Computed properties of PdIrGeSi (Cmmm)

PdIrGeSi was modelled from RuIrGeSi (Cmmm; itself made from RuSi by substitution) by replacing Ru by Pd.

The geometry is from r2SCAN (our DFT code, 500 eV cutoff) under symmetry constraints. Values from the hybrid HSE06 (our DFT code), PBEsol (our DFT code) and the machine-learned potential SevenNet-l3i5 follow a separate relaxation.

Computing times, on virtual CPUs of a shared AMD EPYC server
Method | k-points | One run
r2SCAN (our DFT code) | 8×8×14 | 98 s on 1 CPU
r2SCAN (VASP) | 8×8×14 | not given
PBEsol (our DFT code) | 8×8×14 | 71 s on 1 CPU
r2SCAN+SOC (our DFT code) | 8×8×14 | 71 s on 4 CPUs
HSE06 (our DFT code) | 7×7×11 | 39 s on 8 CPUs
SevenNet-l3i5 | n/a | under 1 s on 1 CPU
One run is the wall time to compute the 8-atom cell from scratch, at fixed geometry with those k-points, plus any analysis of its bands, orbitals and charges, which differs between methods.

A machine-learned potential finds that this structure, once disturbed, distorts and gains at least 96 meV per atom. HSE06 tends to make a metal's bands too wide and its moments too large, so a GGA is often nearer to measurement. The density of states is a broadened average over interpolated bands, and can be 20% or more from the value at the Fermi level itself.

The crystal is orthorhombic (Cmmm). Its primitive cell in extended XYZ format, in Å:
8
Lattice="2.9589 -6.9436 0 2.9589 6.9436 0 0 0 2.8748" pbc="T T T"
Si 1.479 3.472 1.437
Si 1.479 -3.472 1.437
Ge 1.573 0 1.437
Ge 4.344 0 1.437
Pd 2.959 5.073 0
Pd 2.959 -5.073 0
Ir 2.959 -2.201 0
Ir 2.959 2.201 0

Formation energy (eV/atom): r2SCAN gives −0.213, HSE06 gives −0.359, PBEsol gives −0.326, SevenNet-l3i5 gives −0.359
Volume per atom (Å³): r2SCAN gives 14.77, HSE06 gives 14.67, PBEsol gives 14.46, SevenNet-l3i5 gives 15.32
Density of states at E_F (states/eV per atom): r2SCAN gives 0.34, HSE06 gives 0.27, PBEsol gives 0.37
Highest phonon at Γ (cm⁻¹): PBEsol gives 449, SevenNet-l3i5 gives 436

It has no band gap in r2SCAN. It has none in HSE06 either.

At 0 K, PBEsol finds it unstable against strain.